Relaxed structures: Al7As4Sb3

One point defect at a time was put into Al7As4Sb3: Al vacancy (site 2 of 7); As-on-Sb antisite (site 3 of 3); As interstitial. The perfect cell has 42 atoms. Its lattice was held, and the atoms relaxed.

Al7As4Sb3 (R3m), relaxed in PBEsol (VASP):
{"group": "R3m", "cell": {"a": 4.164, "c": 71.539}, "sites": [["Al", "3a", 0, 0, 0.1445], ["Al", "3a", 0, 0, 0.2856], ["Al", "3a", 0, 0, 0.4267], ["Al", "3a", 0, 0, 0.574], ["Al", "3a", 0, 0, 0.7089], ["Al", "3a", 0, 0, 0.8624], ["Al", "3a", 0, 0, 0.9973], ["As", "3a", 0, 0, 0.2512], ["As", "3a", 0, 0, 0.5395], ["As", "3a", 0, 0, 0.6745], ["As", "3a", 0, 0, 0.9628], ["Sb", "3a", 0, 0, 0.1074], ["Sb", "3a", 0, 0, 0.3896], ["Sb", "3a", 0, 0, 0.8252]]}

A neutral Al vacancy (site 2 of 7) in Al7As4Sb3 (R3m), 42-atom cell, spin-polarized, relaxed in PBEsol (VASP):
41
Lattice="-6.2464 -3.6064 0 0 -7.2128 0 2.0821 1.2021 23.8464" pbc="T T T"
Al -4.108 -7.243 0.092
Al -2.08 -3.543 0.092
Al -0.052 -0.03 0.093
As -4.16 -7.214 2.591
As -2.081 -3.602 2.591
As -0.002 -0.001 2.592
Al -2.081 -6.012 3.343
Al -4.161 -2.402 3.343
Al 0 -2.403 3.343
As -2.083 -6.009 5.834
As -4.164 -2.404 5.834
As 0.001 -2.406 5.834
Al -4.166 -4.807 6.593
Al 0 -4.81 6.593
Al -2.081 -1.201 6.592
As -4.168 -4.808 9.082
As -0.001 -4.812 9.082
As -2.081 -1.201 9.081
Al -4.165 -7.213 9.836
Al -2.083 -3.607 9.836
Al -0.001 -0.001 9.854
Sb -4.165 -7.213 12.517
Sb -2.083 -3.606 12.517
Sb -0.001 -0.001 12.546
Al -2.093 -6.005 13.568
Al -4.155 -2.399 13.567
Al 0 -2.417 13.568
Sb -2.089 -6.009 16.232
Sb -4.162 -2.403 16.23
Sb -0.002 -2.411 16.232
Al -4.18 -4.801 17.318
Al -0.002 -4.826 17.318
Al -2.071 -1.196 17.315
Sb -0.001 -5.21 19.972
Sb -1.734 -1.001 19.969
Sb 1.735 -1.002 19.972
Al -4.163 -7.214 20.773
Al -2.082 -3.605 20.773
As 0.002 0.001 23.057
As -4.162 -7.212 23.245
As -2.08 -3.605 23.245

A neutral As-on-Sb antisite (site 3 of 3) in Al7As4Sb3 (R3m), 42-atom cell, relaxed in PBEsol (VASP):
42
Lattice="-6.2464 -3.6064 0 0 -7.2128 0 2.0821 1.2021 23.8464" pbc="T T T"
Al -4.162 -7.214 0.189
Al -2.082 -3.604 0.189
Al -0.002 -0.001 0.194
As -4.163 -7.213 2.663
As -2.082 -3.605 2.663
As -0.001 0 2.67
Al -2.085 -6.009 3.432
Al -4.162 -2.403 3.432
Al 0 -2.407 3.432
As -2.09 -6.006 5.907
As -4.157 -2.4 5.907
As 0 -2.413 5.907
Al -4.176 -4.802 6.672
Al 0 -4.822 6.672
Al -2.071 -1.196 6.671
As -4.18 -4.8 9.148
As 0 -4.826 9.148
As -2.068 -1.194 9.147
Al -4.165 -7.213 9.875
Al -2.083 -3.607 9.875
Al -0.001 0 9.982
Sb -4.164 -7.213 12.53
Sb -2.082 -3.606 12.53
As 0 0 12.495
Al -1.964 -6.079 13.436
Al -4.283 -2.473 13.436
Al 0 -2.267 13.436
Sb -2.068 -6.019 16.104
Sb -4.178 -2.412 16.104
Sb 0 -2.388 16.104
Al -4.157 -4.813 17.12
Al 0 -4.8 17.12
Al -2.089 -1.206 17.12
Sb -4.157 -4.813 19.784
Sb 0 -4.801 19.784
Sb -2.088 -1.205 19.784
Al -4.164 -7.213 20.808
Al -2.082 -3.606 20.808
Al 0.001 0 20.789
As -4.164 -7.213 23.278
As -2.083 -3.606 23.278
As 0.001 0 23.264

A neutral As interstitial in Al7As4Sb3 (R3m), 42-atom cell, relaxed in PBEsol (VASP):
43
Lattice="-6.2464 -3.6064 0 0 -7.2128 0 2.0821 1.2021 23.8464" pbc="T T T"
Al -2.083 -3.594 0.144
Al -4.171 -7.224 0.173
Al 0.001 -0.008 0.168
As -4.176 -7.201 2.621
As -0.016 -7.201 2.617
As -2.095 -3.555 2.586
Al -2.097 -5.95 3.289
Al -4.188 -9.606 3.358
Al -0.008 -2.393 3.37
As -2.11 -5.956 5.719
As -4.21 -9.637 5.813
As -0.013 -2.423 5.832
Al -2.119 -8.403 6.377
Al -4.185 -4.815 6.586
Al -0.034 -4.827 6.59
As -2.142 -7.399 8.567
As 0.074 -4.815 9.062
As -4.285 -4.729 9.054
Al -4.255 -7.064 9.814
Al -0.009 -7.141 9.914
Al -2.089 -3.997 9.934
As -1.952 -1.683 10.499
Sb -4.111 -7.315 12.488
Sb -2.025 -3.922 12.647
Sb 0.117 -0.053 12.59
Al 0.022 -2.519 13.484
Al -4.021 -2.499 13.558
Al -2.03 -6.281 13.69
Sb 0.022 -2.471 16.141
Sb -4.106 -2.466 16.199
Sb -2.055 -6.139 16.301
Al -4.157 -4.879 17.181
Al 0.045 -4.864 17.168
Al -2.03 -1.329 17.275
Sb -4.156 -4.844 19.821
Sb 0.015 -4.836 19.807
Sb -2.064 -1.254 19.893
Al -4.162 -7.242 20.832
Al -2.07 -3.665 20.847
Al 0.022 -0.016 20.827
As -4.168 -7.221 23.279
As 0.001 -7.204 23.269
As -2.081 -3.623 23.29
